Relaxed structures: RaF2

Films of RaF2 were cut with (110), (111) or (311) faces. Each has the bulk's composition, and bare surfaces. The in-plane lattice was held at the bulk's, and all atoms relaxed.

RaF2 (Fm-3m), relaxed in r2SCAN+SOC:
{"group": "Fm-3m", "cell": {"a": 6.386}, "sites": [["F", "8c", 0.25, 0.25, 0.25], ["Ra", "4a", 0, 0, 0]]}

The (110) surface of RaF2 (Fm-3m), 9.0 Å film, relaxed in r2SCAN+SOC:
12
Lattice="4.5155 0 0 0 6.3858 0 0 0 19.7143" pbc="T T F"
F 0 1.721 6.566
Ra 2.258 3.193 6.623
F 0 4.665 6.566
Ra 0 0 8.641
F 2.258 1.615 8.743
F 2.258 4.771 8.743
F 0 1.578 10.971
F 0 4.807 10.971
Ra 2.258 3.193 11.073
Ra 0 0 13.092
F 2.258 1.472 13.149
F 2.258 4.914 13.149

The (111) surface of RaF2 (Fm-3m), 11.0 Å film, relaxed in HSE06:
9
Lattice="4.5256 0 0 -2.2628 3.9193 0 0 0 22.1371" pbc="T T F"
F 0 0 6.586
Ra 2.263 1.306 7.393
F 0 2.613 8.333
F 2.263 1.306 10.12
Ra 0 2.613 11.069
F 0 0 12.017
F 0 2.613 13.804
Ra 0 0 14.744
F 2.263 1.306 15.551

The (111) surface of RaF2 (Fm-3m), 11.0 Å film, relaxed in PBEsol:
9
Lattice="4.4762 0 0 -2.2381 3.8765 0 0 0 22.1371" pbc="T T F"
F 0 0 6.635
Ra 2.238 1.292 7.432
F 0 2.584 8.362
F 2.238 1.292 10.129
Ra 0 2.584 11.069
F 0 0 12.008
F 0 2.584 13.775
Ra 0 0 14.705
F 2.238 1.292 15.502

The (111) surface of RaF2 (Fm-3m), 11.0 Å film, relaxed in r2SCAN:
9
Lattice="4.519 0 0 -2.2595 3.9136 0 0 0 22.1371" pbc="T T F"
F 0 0 6.599
Ra 2.26 1.305 7.397
F 0 2.609 8.335
F 2.26 1.305 10.12
Ra 0 2.609 11.069
F 0 0 12.017
F 0 2.609 13.802
Ra 0 0 14.74
F 2.26 1.305 15.538

The (111) surface of RaF2 (Fm-3m), 11.0 Å film, relaxed in r2SCAN+SOC:
9
Lattice="4.5155 0 0 -2.2577 3.9105 0 0 0 22.1371" pbc="T T F"
F 0 0 6.606
Ra 2.258 1.303 7.4
F 0 2.607 8.338
F 2.258 1.303 10.121
Ra 0 2.607 11.069
F 0 0 12.016
F 0 2.607 13.799
Ra 0 0 14.737
F 2.258 1.303 15.531

The (311) surface of RaF2 (Fm-3m), 9.5 Å film, relaxed in HSE06:
15
Lattice="4.5256 0 0 -2.2628 7.5049 0 0 0 21.589" pbc="T T F"
F 0 6.67 6.64
Ra 0 4.219 7.062
F 0 1.725 7.783
F 2.263 3.696 8.182
Ra 2.263 0.684 8.803
F 0 5.395 9.371
F 2.263 7.437 10.372
Ra 2.263 4.776 10.795
F 2.263 2.115 11.217
F 0 4.157 12.218
Ra 0 1.363 12.786
F 2.263 5.855 13.407
F 2.263 0.322 13.806
Ra 0 5.333 14.527
F 0 2.881 14.949

The (311) surface of RaF2 (Fm-3m), 9.5 Å film, relaxed in PBEsol:
15
Lattice="4.4762 0 0 -2.2381 7.423 0 0 0 21.589" pbc="T T F"
F 0 6.603 6.68
Ra 0 4.168 7.092
F 0 1.697 7.806
F 2.238 3.638 8.225
Ra 2.238 0.675 8.828
F 0 5.335 9.382
F 2.238 7.359 10.37
Ra 2.238 4.724 10.795
F 2.238 2.088 11.219
F 0 4.112 12.207
Ra 0 1.35 12.761
F 2.238 5.81 13.364
F 2.238 0.327 13.783
Ra 0 5.279 14.497
F 0 2.845 14.909

The (311) surface of RaF2 (Fm-3m), 9.5 Å film, relaxed in r2SCAN:
15
Lattice="4.519 0 0 -2.2595 7.494 0 0 0 21.589" pbc="T T F"
F 0 6.669 6.641
Ra 0 4.209 7.054
F 0 1.718 7.781
F 2.26 3.667 8.204
Ra 2.26 0.686 8.813
F 0 5.389 9.365
F 2.26 7.433 10.362
Ra 2.26 4.769 10.795
F 2.26 2.105 11.227
F 0 4.149 12.224
Ra 0 1.358 12.776
F 2.26 5.87 13.385
F 2.26 0.326 13.808
Ra 0 5.329 14.535
F 0 2.868 14.948

The (311) surface of RaF2 (Fm-3m), 9.5 Å film, relaxed in r2SCAN+SOC:
15
Lattice="4.5155 0 0 -2.2577 7.488 0 0 0 21.589" pbc="T T F"
F 0 6.662 6.646
Ra 0 4.205 7.056
F 0 1.719 7.787
F 2.258 3.668 8.204
Ra 2.258 0.683 8.814
F 0 5.384 9.366
F 2.258 7.426 10.364
Ra 2.258 4.765 10.795
F 2.258 2.104 11.225
F 0 4.146 12.223
Ra 0 1.359 12.775
F 2.258 5.862 13.385
F 2.258 0.323 13.802
Ra 0 5.325 14.533
F 0 2.868 14.943
